Relaxed structures: MgGa2SnO6

In MgGa2SnO6, every Sn atom was replaced by Si, Ge or Hf. Each began in the structure of MgGa2SnO6, and the atoms and the lattice relaxed within its symmetry.

MgGa2SnO6 (R3), relaxed in PBEsol (VASP):
{"group": "R3", "cell": {"a": 5.137, "c": 13.765}, "sites": [["Ga", "3a", 0, 0, 0.2893], ["Ga", "3a", 0, 0, 0.7865], ["Mg", "3a", 0, 0, 0.0003], ["O", "9b", 0.016, 0.3098, 0.8936], ["O", "9b", 0.0181, 0.7089, 0.3937], ["Sn", "3a", 0, 0, 0.4989]]}

MgGa2SiO6 (R3), relaxed in r2SCAN (VASP):
{"group": "R3", "cell": {"a": 4.896, "c": 13.284}, "sites": [["Ga", "3a", 0, 0, 0.2838], ["Ga", "3a", 0, 0, 0.7898], ["Mg", "3a", 0, 0, 0.9999], ["O", "9b", 0.0027, 0.7158, 0.4008], ["O", "9b", 0.0077, 0.3654, 0.2241], ["Si", "3a", 0, 0, 0.4888]]}

MgGa2SiO6 (R3), relaxed in PBEsol (VASP):
{"group": "R3", "cell": {"a": 4.908, "c": 13.297}, "sites": [["Ga", "3a", 0, 0, 0.2828], ["Ga", "3a", 0, 0, 0.7892], ["Mg", "3a", 0, 0, 0.0001], ["O", "9b", 0.0034, 0.7162, 0.4009], ["O", "9b", 0.0072, 0.3652, 0.2245], ["Si", "3a", 0, 0, 0.4887]]}

MgGa2GeO6 (R3), relaxed in r2SCAN (VASP):
{"group": "R3", "cell": {"a": 4.983, "c": 13.5}, "sites": [["Ga", "3a", 0, 0, 0.2867], ["Ga", "3a", 0, 0, 0.7895], ["Ge", "3a", 0, 0, 0.492], ["Mg", "3a", 0, 0, 0.0002], ["O", "9b", 0.0091, 0.7121, 0.3975], ["O", "9b", 0.0245, 0.3435, 0.5586]]}

MgGa2GeO6 (R3), relaxed in PBEsol (VASP):
{"group": "R3", "cell": {"a": 4.996, "c": 13.507}, "sites": [["Ga", "3a", 0, 0, 0.286], ["Ga", "3a", 0, 0, 0.7888], ["Ge", "3a", 0, 0, 0.4922], ["Mg", "3a", 0, 0, 0.0006], ["O", "9b", 0.0099, 0.7128, 0.3976], ["O", "9b", 0.025, 0.3444, 0.5588]]}

MgGa2GeO6 (R3), held on the lattice of MgGa2SnO6, relaxed in r2SCAN (VASP):
{"group": "R3", "cell": {"a": 5.126, "c": 13.771}, "sites": [["Ga", "3a", 0, 0, 0.2856], ["Ga", "3a", 0, 0, 0.7896], ["Ge", "3a", 0, 0, 0.4912], ["Mg", "3a", 0, 0, 0.002], ["O", "9b", 0.0133, 0.7169, 0.3982], ["O", "9b", 0.0223, 0.3419, 0.5579]]}

MgGa2GeO6 (R3), held on the lattice of MgGa2SnO6, relaxed in PBEsol (VASP):
{"group": "R3", "cell": {"a": 5.137, "c": 13.765}, "sites": [["Ga", "3a", 0, 0, 0.2111], ["Ga", "3a", 0, 0, 0.715], ["Ge", "3a", 0, 0, 0.5085], ["Mg", "3a", 0, 0, 0.9977], ["O", "9b", 0.0096, 0.3563, 0.7752], ["O", "9b", 0.0507, 0.6806, 0.2684]]}
